Relaxed structures: LiBaSb

In LiBaSb, every Sb atom was replaced by As or Bi. Each began in the structure of LiBaSb, and the atoms and the lattice relaxed within its symmetry.

LiBaSb (P63/mmc), relaxed in LDA (GPAW):
{"group": "P6_3/mmc", "cell": {"a": 4.825, "c": 8.86}, "sites": [["Ba", "2a", 0, 0, 0], ["Li", "2c", "1/3", "2/3", 0.25], ["Sb", "2d", "1/3", "2/3", 0.75]]}

LiBaSb (P63/mmc), relaxed in MS2 (VASP):
{"group": "P6_3/mmc", "cell": {"a": 4.896, "c": 9.107}, "sites": [["Ba", "2a", 0, 0, 0], ["Li", "2c", "1/3", "2/3", 0.25], ["Sb", "2d", "1/3", "2/3", 0.75]]}

LiBaAs (P63/mmc), relaxed in LDA (GPAW):
{"group": "P6_3/mmc", "cell": {"a": 4.55, "c": 8.6}, "sites": [["As", "2d", "1/3", "2/3", 0.75], ["Ba", "2a", 0, 0, 0], ["Li", "2c", "1/3", "2/3", 0.25]]}

LiBaAs (P63/mmc), relaxed in MS2 (VASP):
{"group": "P6_3/mmc", "cell": {"a": 4.603, "c": 8.794}, "sites": [["As", "2d", "1/3", "2/3", 0.75], ["Ba", "2a", 0, 0, 0], ["Li", "2c", "1/3", "2/3", 0.25]]}

LiBaBi (P63/mmc), relaxed in MS2 (VASP):
{"group": "P6_3/mmc", "cell": {"a": 4.995, "c": 9.146}, "sites": [["Ba", "2a", 0, 0, 0], ["Bi", "2d", "1/3", "2/3", 0.75], ["Li", "2c", "1/3", "2/3", 0.25]]}

LiBaBi (P63/mmc), held on the lattice of LiBaSb, relaxed in PBEsol (VASP):
{"group": "P6_3/mmc", "cell": {"a": 4.881, "c": 8.935}, "sites": [["Ba", "2a", 0, 0, 0], ["Bi", "2d", "1/3", "2/3", 0.75], ["Li", "2c", "1/3", "2/3", 0.25]]}

LiBaBi (P63/mmc), held on the lattice of LiBaSb, relaxed in LDA (GPAW):
{"group": "P6_3/mmc", "cell": {"a": 4.825, "c": 8.861}, "sites": [["Ba", "2a", 0, 0, 0], ["Bi", "2d", "1/3", "2/3", 0.75], ["Li", "2c", "1/3", "2/3", 0.25]]}

LiBaBi (P63/mmc), held on the lattice of LiBaSb, relaxed in MS2 (VASP):
{"group": "P6_3/mmc", "cell": {"a": 4.896, "c": 9.107}, "sites": [["Ba", "2a", 0, 0, 0], ["Bi", "2d", "1/3", "2/3", 0.75], ["Li", "2c", "1/3", "2/3", 0.25]]}
